Relaxed structures: GaAlO3

In GaAlO3, one Ga atom in 8 was replaced by Ti or Cd. All runs used one cell of 40 atoms, in which the atoms and the lattice relaxed.

Ti substituting for Ga in GaAlO3 (R3c), 1 in 8, spin-polarized, relaxed in PBE (VASP):
{"group": "R3", "cell": {"a": 9.9, "c": 13.362}, "sites": [["Al", "3a", 0, 0, 0.3528], ["Al", "3a", 0, 0, 0.8505], ["Al", "9b", 0.0012, 0.5007, 0.3502], ["Al", "9b", 0.1674, 0.335, 0.1837], ["Ga", "3a", 0, 0, 0.6411], ["Ga", "9b", 0.1661, 0.8327, 0.9742], ["Ga", "9b", 0.1668, 0.833, 0.4741], ["O", "9b", 0.0093, 0.6866, 0.5855], ["O", "9b", 0.0095, 0.3232, 0.0864], ["O", "9b", 0.0097, 0.8533, 0.7528], ["O", "9b", 0.0099, 0.1863, 0.5863], ["O", "9b", 0.01, 0.8198, 0.0851], ["O", "9b", 0.0105, 0.1576, 0.2531], ["O", "9b", 0.175, 0.1561, 0.4198], ["O", "9b", 0.1762, 0.0198, 0.9198], ["Ti", "3a", 0, 0, 0.1425]]}

Cd substituting for Ga in GaAlO3 (R3c), 1 in 8, spin-polarized, relaxed in PBE (VASP):
{"group": "R3", "cell": {"a": 9.954, "c": 13.412}, "sites": [["Al", "3a", 0, 0, 0.3487], ["Al", "3a", 0, 0, 0.8513], ["Al", "9b", 0.005, 0.5029, 0.3497], ["Al", "9b", 0.1674, 0.337, 0.1839], ["Cd", "3a", 0, 0, 0.1294], ["Ga", "3a", 0, 0, 0.6415], ["Ga", "9b", 0.0006, 0.5013, 0.1404], ["Ga", "9b", 0.0007, 0.5021, 0.6398], ["O", "9b", 0.0068, 0.3213, 0.0887], ["O", "9b", 0.0076, 0.8537, 0.7532], ["O", "9b", 0.0089, 0.688, 0.5838], ["O", "9b", 0.0108, 0.186, 0.5872], ["O", "9b", 0.0126, 0.1644, 0.258], ["O", "9b", 0.0138, 0.8033, 0.082], ["O", "9b", 0.1708, 0.1531, 0.421], ["O", "9b", 0.1754, 0.0203, 0.9219]]}
